Relaxed structures: Li3CuCl4

In Li3CuCl4, every Cu atom was replaced by Ag or Au. Each began in the structure of Li3CuCl4, and the atoms and the lattice relaxed within its symmetry.

Li3CuCl4 (R3m), relaxed in vdW-DF2 (VASP):
{"group": "R3m", "cell": {"a": 3.92, "c": 38.154}, "sites": [["Cl", "3a", 0, 0, 0.0609], ["Cl", "3a", 0, 0, 0.3117], ["Cl", "3a", 0, 0, 0.5621], ["Cl", "3a", 0, 0, 0.8132], ["Cu", "3a", 0, 0, 0.7499], ["Li", "3a", 0, 0, 0.2492], ["Li", "3a", 0, 0, 0.4994], ["Li", "3a", 0, 0, 0.9984]]}

Li3CuCl4 (R3m), relaxed in r2SCAN+SOC (our DFT code):
{"group": "R3m", "cell": {"a": 3.845, "c": 37.544}, "sites": [["Cl", "3a", 0, 0, 0.0631], ["Cl", "3a", 0, 0, 0.3124], ["Cl", "3a", 0, 0, 0.5614], ["Cl", "3a", 0, 0, 0.8111], ["Cu", "3a", 0, 0, 0.7491], ["Li", "3a", 0, 0, 0.0001], ["Li", "3a", 0, 0, 0.2493], ["Li", "3a", 0, 0, 0.4982]]}

Li3CuCl4 (R3m), relaxed in r2SCAN50+SOC (our DFT code):
{"group": "R3m", "cell": {"a": 3.846, "c": 37.575}, "sites": [["Cl", "3a", 0, 0, 0.0616], ["Cl", "3a", 0, 0, 0.3118], ["Cl", "3a", 0, 0, 0.5618], ["Cl", "3a", 0, 0, 0.8123], ["Cu", "3a", 0, 0, 0.7497], ["Li", "3a", 0, 0, 0.2492], ["Li", "3a", 0, 0, 0.4991], ["Li", "3a", 0, 0, 0.9991]]}

Li3CuCl4 (R3m), relaxed in LDA (SIESTA):
{"group": "R3m", "cell": {"a": 3.767, "c": 36.695}, "sites": [["Cl", "3a", 0, 0, 0.0636], ["Cl", "3a", 0, 0, 0.3126], ["Cl", "3a", 0, 0, 0.5611], ["Cl", "3a", 0, 0, 0.8109], ["Cu", "3a", 0, 0, 0.7487], ["Li", "3a", 0, 0, 0.0006], ["Li", "3a", 0, 0, 0.2493], ["Li", "3a", 0, 0, 0.4978]]}

Li3AgCl4 (R3m), relaxed in HSE06 (our DFT code):
{"group": "R3m", "cell": {"a": 3.953, "c": 39.488}, "sites": [["Ag", "3a", 0, 0, 0.7529], ["Cl", "3a", 0, 0, 0.0549], ["Cl", "3a", 0, 0, 0.3089], ["Cl", "3a", 0, 0, 0.563], ["Cl", "3a", 0, 0, 0.8177], ["Li", "3a", 0, 0, 0.2492], ["Li", "3a", 0, 0, 0.5032], ["Li", "3a", 0, 0, 0.995]]}

Li3AgCl4 (R3m), relaxed in r2SCAN50+SOC (our DFT code):
{"group": "R3m", "cell": {"a": 3.908, "c": 39.365}, "sites": [["Ag", "3a", 0, 0, 0.2469], ["Cl", "3a", 0, 0, 0.1821], ["Cl", "3a", 0, 0, 0.437], ["Cl", "3a", 0, 0, 0.6914], ["Cl", "3a", 0, 0, 0.9457], ["Li", "3a", 0, 0, 0.0052], ["Li", "3a", 0, 0, 0.4963], ["Li", "3a", 0, 0, 0.7507]]}

Li3AuCl4 (R3m), unstable to distortion according to a learned potential, relaxed in HSE06 (our DFT code):
{"group": "R3m", "cell": {"a": 3.917, "c": 39.623}, "sites": [["Au", "3a", 0, 0, 0.756], ["Cl", "3a", 0, 0, 0.0546], ["Cl", "3a", 0, 0, 0.3081], ["Cl", "3a", 0, 0, 0.5618], ["Cl", "3a", 0, 0, 0.8175], ["Li", "3a", 0, 0, 0.249], ["Li", "3a", 0, 0, 0.5025], ["Li", "3a", 0, 0, 0.9951]]}

Li3AuCl4 (R3m), unstable to distortion according to a learned potential, relaxed in r2SCAN (our DFT code):
{"group": "R3m", "cell": {"a": 3.862, "c": 39.934}, "sites": [["Au", "3a", 0, 0, 0.7572], ["Cl", "3a", 0, 0, 0.0539], ["Cl", "3a", 0, 0, 0.3076], ["Cl", "3a", 0, 0, 0.5614], ["Cl", "3a", 0, 0, 0.8175], ["Li", "3a", 0, 0, 0.2491], ["Li", "3a", 0, 0, 0.5028], ["Li", "3a", 0, 0, 0.9952]]}

Li3AuCl4 (R3m), unstable to distortion according to a learned potential, relaxed in vdW-DF2 (VASP):
{"group": "R3m", "cell": {"a": 3.915, "c": 40.812}, "sites": [["Au", "3a", 0, 0, 0.2424], ["Cl", "3a", 0, 0, 0.1805], ["Cl", "3a", 0, 0, 0.4379], ["Cl", "3a", 0, 0, 0.6932], ["Cl", "3a", 0, 0, 0.9487], ["Li", "3a", 0, 0, 0.0063], ["Li", "3a", 0, 0, 0.4956], ["Li", "3a", 0, 0, 0.7506]]}

Li3AuCl4 (R3m), unstable to distortion according to a learned potential, relaxed in r2SCAN+SOC (our DFT code):
{"group": "R3m", "cell": {"a": 3.859, "c": 39.893}, "sites": [["Au", "3a", 0, 0, 0.2427], ["Cl", "3a", 0, 0, 0.1825], ["Cl", "3a", 0, 0, 0.4387], ["Cl", "3a", 0, 0, 0.6924], ["Cl", "3a", 0, 0, 0.9459], ["Li", "3a", 0, 0, 0.0047], ["Li", "3a", 0, 0, 0.4974], ["Li", "3a", 0, 0, 0.7509]]}

Li3AuCl4 (R3m), unstable to distortion according to a learned potential, relaxed in r2SCAN50+SOC (our DFT code):
{"group": "R3m", "cell": {"a": 3.864, "c": 39.504}, "sites": [["Au", "3a", 0, 0, 0.7562], ["Cl", "3a", 0, 0, 0.0541], ["Cl", "3a", 0, 0, 0.3079], ["Cl", "3a", 0, 0, 0.5618], ["Cl", "3a", 0, 0, 0.8175], ["Li", "3a", 0, 0, 0.2492], ["Li", "3a", 0, 0, 0.5028], ["Li", "3a", 0, 0, 0.9952]]}

Li3AuCl4 (R3m), unstable to distortion according to a learned potential, relaxed in LDA (SIESTA):
{"group": "R3m", "cell": {"a": 3.753, "c": 39.333}, "sites": [["Au", "3a", 0, 0, 0.2427], ["Cl", "3a", 0, 0, 0.1822], ["Cl", "3a", 0, 0, 0.439], ["Cl", "3a", 0, 0, 0.6926], ["Cl", "3a", 0, 0, 0.9459], ["Li", "3a", 0, 0, 0.0044], ["Li", "3a", 0, 0, 0.4975], ["Li", "3a", 0, 0, 0.751]]}
